Relaxed structures: GeSi9

One point defect at a time was put into GeSi9: Ge-on-Si antisite (site 2 of 9); Ge interstitial. The perfect cell has 30 atoms. Its lattice was held, and the atoms relaxed.

GeSi9 (Cm), relaxed in r2SCAN:
{"group": "Cm", "cell": {"a": 12.812, "b": 3.865, "c": 9.462, "beta": 119.51}, "sites": [["Ge", "2a", 0.0999, 0.5, 0.1501], ["Si", "2a", 0.0004, 0, 0.4993], ["Si", "2a", 0.0993, 0.5, 0.896], ["Si", "2a", 0.2008, 0, 0.5519], ["Si", "2a", 0.2026, 0, 0.3045], ["Si", "2a", 0.2993, 0.5, 0.9493], ["Si", "2a", 0.3005, 0.5, 0.7008], ["Si", "2a", 0.397, 0, 0.0993], ["Si", "2a", 0.4006, 0, 0.3507], ["Si", "2a", 0.4995, 0.5, 0.7481]]}

A neutral Ge-on-Si antisite (site 2 of 9) in GeSi9 (Cm), 30-atom cell, relaxed in r2SCAN:
30
Lattice="-6.4058 -5.7979 0.0005 -6.4058 5.7979 0.0005 4.6594 0 -8.2348" pbc="T T T"
Si -3.528 -3.864 -7.408
Si -3.533 0 -7.417
Si -3.528 3.864 -7.408
Ge -1.163 -3.87 -7.003
Ge -1.175 0 -6.996
Ge -1.163 3.87 -7.003
Si -0.573 -1.936 -5.735
Si -6.971 0 -5.727
Si -0.573 1.936 -5.735
Si -4.659 -3.865 -5.344
Si -4.652 0 -5.346
Si -4.659 3.865 -5.344
Si -4.073 -1.935 -4.123
Si -10.466 0 -4.127
Si -4.073 1.935 -4.123
Si -1.754 -1.959 -3.707
Si -8.147 0 -3.691
Si -1.754 1.959 -3.707
Si -7.566 -1.928 -2.464
Ge -1.16 0 -2.464
Si -7.566 1.928 -2.464
Si -5.238 -1.932 -2.073
Si -11.61 0 -2.071
Si -5.238 1.932 -2.073
Si -4.642 -3.863 -0.856
Si -4.642 3.863 -0.856
Si -4.657 0 -0.85
Si -8.737 -1.936 -0.415
Si -2.353 0 -0.388
Si -8.737 1.936 -0.415

A neutral Ge-on-Si antisite (site 2 of 9) in GeSi9 (Cm), 30-atom cell, relaxed in PBEsol:
30
Lattice="-6.3943 -5.7888 0.0008 -6.3943 5.7888 0.0008 4.6514 0 -8.2195" pbc="T T T"
Si -3.523 -3.858 -7.393
Si -3.529 0 -7.404
Si -3.523 3.858 -7.393
Ge -1.16 -3.865 -6.99
Ge -1.174 0 -6.983
Ge -1.16 3.865 -6.99
Si -0.572 -1.933 -5.723
Si -6.956 0 -5.713
Si -0.572 1.933 -5.723
Si -4.651 -3.859 -5.333
Si -4.642 0 -5.335
Si -4.651 3.859 -5.333
Si -4.065 -1.932 -4.116
Si -10.445 0 -4.12
Si -4.065 1.932 -4.116
Si -1.752 -1.958 -3.699
Si -8.132 0 -3.682
Si -1.752 1.958 -3.699
Si -7.552 -1.924 -2.458
Ge -1.158 0 -2.459
Si -7.552 1.924 -2.458
Si -5.228 -1.929 -2.07
Si -11.586 0 -2.068
Si -5.228 1.929 -2.07
Si -4.632 -3.857 -0.857
Si -4.632 3.857 -0.857
Si -4.649 0 -0.85
Si -8.721 -1.934 -0.414
Si -2.35 0 -0.386
Si -8.721 1.934 -0.414

A neutral Ge interstitial in GeSi9 (Cm), 30-atom cell, relaxed in r2SCAN:
31
Lattice="-6.4058 -5.7979 0.0005 -6.4058 5.7979 0.0005 4.6594 0 -8.2348" pbc="T T T"
Si -3.556 -3.987 -7.502
Si -3.556 0.121 -7.502
Si -3.499 3.865 -7.414
Ge -1.125 -3.925 -7.011
Ge -1.125 0.059 -7.011
Ge -1.149 3.865 -7.004
Ge -3.073 -1.933 -6.159
Si -0.506 -1.933 -5.729
Si -6.972 -0.036 -5.701
Si -0.566 1.968 -5.701
Si -4.665 -3.892 -5.327
Si -4.665 0.027 -5.327
Si -4.581 3.865 -5.348
Si -10.444 -0.01 -4.113
Si -4.038 1.943 -4.113
Si -4.119 -1.933 -3.934
Si -1.72 -1.933 -3.67
Si -8.139 0.005 -3.676
Si -1.733 1.927 -3.677
Si -7.61 -1.933 -2.466
Si -1.123 0 -2.49
Si -7.529 1.932 -2.49
Si -11.624 -0.005 -2.082
Si -5.219 1.938 -2.083
Si -5.334 -1.933 -1.955
Si -4.646 -3.878 -0.877
Si -4.646 0.012 -0.877
Si -4.661 3.865 -0.857
Si -2.343 -0.101 -0.496
Si -8.749 2.033 -0.496
Si -8.773 -1.933 -0.434

A neutral Ge interstitial in GeSi9 (Cm), 30-atom cell, relaxed in PBEsol:
31
Lattice="-6.3943 -5.7888 0.0008 -6.3943 5.7888 0.0008 4.6514 0 -8.2195" pbc="T T T"
Si -3.56 -3.986 -7.49
Si -3.56 0.127 -7.49
Si -3.494 3.859 -7.406
Ge -1.125 -3.921 -6.994
Ge -1.125 0.061 -6.994
Ge -1.149 3.859 -6.993
Ge -2.982 -1.93 -6.144
Si -0.459 -1.93 -5.709
Si -6.961 -0.039 -5.681
Si -0.567 1.969 -5.682
Si -4.653 -3.88 -5.319
Si -4.653 0.021 -5.319
Si -4.542 3.859 -5.329
Si -10.425 0.001 -4.103
Si -4.031 1.928 -4.104
Si -4.136 -1.93 -3.934
Si -1.727 -1.93 -3.672
Si -8.128 0.005 -3.662
Si -1.734 1.925 -3.663
Si -7.606 -1.93 -2.455
Si -1.126 -0.002 -2.491
Si -7.521 1.931 -2.49
Si -5.216 1.941 -2.083
Si -5.216 5.778 -2.083
Si -5.337 -1.93 -1.945
Si -4.648 -3.875 -0.88
Si -4.648 0.016 -0.88
Si -4.654 3.859 -0.858
Si -2.349 -0.105 -0.504
Si -8.744 2.034 -0.503
Si -8.759 -1.93 -0.423
